Relaxed structures: Ba2ZrO4

A uniaxial stress strained Ba2ZrO4 along [110]. Positive strain is tensile. The atoms and the rest of the lattice relaxed, so that the only stress is the imposed one.

Ba2ZrO4 (I4/mmm), -3% uniaxial strain along [110], relaxed in PBE (Quantum ESPRESSO):
{"group": "Fmmm", "cell": {"a": 5.795, "b": 6.032, "c": 13.677}, "sites": [["Ba", "8i", 0, 0, 0.3522], ["O", "8e", 0.25, 0.25, 0], ["O", "8i", 0, 0, 0.1566], ["Zr", "4a", 0, 0, 0]]}

Ba2ZrO4 (I4/mmm), -1.5% uniaxial strain along [110], relaxed in PBE (Quantum ESPRESSO):
{"group": "Fmmm", "cell": {"a": 5.885, "b": 6.002, "c": 13.622}, "sites": [["Ba", "8i", 0, 0, 0.3525], ["O", "8e", 0.25, 0.25, 0], ["O", "8i", 0, 0, 0.1568], ["Zr", "4a", 0, 0, 0]]}

Ba2ZrO4 (I4/mmm), +1.5% uniaxial strain along [110], relaxed in PBE (Quantum ESPRESSO):
{"group": "Fmmm", "cell": {"a": 5.949, "b": 6.064, "c": 13.518}, "sites": [["Ba", "8i", 0, 0, 0.3531], ["O", "8e", 0.25, 0.25, 0], ["O", "8i", 0, 0, 0.1571], ["Zr", "4a", 0, 0, 0]]}

Ba2ZrO4 (I4/mmm), +3% uniaxial strain along [110], relaxed in PBE (Quantum ESPRESSO):
{"group": "Fmmm", "cell": {"a": 5.926, "b": 6.154, "c": 13.469}, "sites": [["Ba", "8i", 0, 0, 0.3534], ["O", "8e", 0.25, 0.25, 0], ["O", "8i", 0, 0, 0.1572], ["Zr", "4a", 0, 0, 0]]}

Ba2ZrO4 (I4/mmm), +3% uniaxial strain along [110], other dimensions held, relaxed in PBE (Quantum ESPRESSO):
{"group": "Fmmm", "cell": {"a": 5.975, "b": 6.154, "c": 13.569}, "sites": [["Ba", "8i", 0, 0, 0.3536], ["O", "8e", 0.25, 0.25, 0], ["O", "8i", 0, 0, 0.1565], ["Zr", "4a", 0, 0, 0]]}
